Hf5Co3 (P4/mmm)

This crystal was built from Ti5Ni3 (P4/mmm) by replacing Ti by Hf, then replacing Ni by Co.

Method
The geometry is from r2SCAN (our DFT code, 500 eV cutoff) under symmetry constraints. Single-point runs followed with PBEsol+SOC (VASP). Values from PBEsol (our DFT code) and the machine-learned potential SevenNet-0 follow a separate relaxation.

Computing times, on virtual CPUs of a shared AMD EPYC server
Method | k-points | One run
r2SCAN (our DFT code) | 13×13×3 | 77 s on 2 CPUs
PBEsol (our DFT code) | 13×13×3 | 1.7 min on 1 CPU
PBEsol+SOC (VASP) | 13×13×3 | not given
SCAN (VASP) | 13×13×3 | not given
SevenNet-0 | n/a | under 1 s on 1 CPU
One run is the wall time to compute the 8-atom cell from scratch, at fixed geometry with those k-points, plus any analysis of its bands, orbitals and charges, which differs between methods.

r2SCAN tends to overstate a metal's moments. The density of states is a broadened average over interpolated bands, and can be 20% or more from the value at the Fermi level itself. Bulk Hf5Co3 was computed with parallel spins. At its relaxed geometry under PBEsol, the lower of two antiparallel starts ends within 15 meV per magnetic atom, so the true order is left open. That test may not hold for r2SCAN, which finds much larger moments.

Structure
The crystal is tetragonal, P4/mmm (No. 123), with a = 3.179 Å, c = 13.806 Å. Its sites are Hf 1a (0, 0, 0), 2g (0, 0, 0.2307), 2h (1/2, 1/2, 0.3834); Co 1b (0, 0, 1/2), 2h (1/2, 1/2, 0.1127).

Properties
Property | r2SCAN | PBEsol | PBEsol+SOC | SevenNet-0
Formation energy (eV/atom) | −0.281 | −0.282 | n/a | −0.325
Spin moment per atom (μB) | 0.36 | 0.08 | 0.16 | n/a
Volume per atom (Å³) | 17.44 | 16.55 | n/a | 17.42
Bulk modulus (GPa) | n/a | 154 | n/a | 135
Density of states at E_F (states/eV per atom) | 0.74 | 0.81 | 0.91 | n/a
Shear modulus (GPa) | n/a | 59 | n/a | 21

It has no band gap in r2SCAN, and the states at the Fermi level are mainly Hf d. r2SCAN-L in the program VASP has no result, as it failed a test of convergence.

Stability
At 0 K, r2SCAN finds no imaginary vibration at the zone centre, though SevenNet-0 finds it unstable, with imaginary vibration in a supercell of 32 atoms (down to 49i cm⁻¹).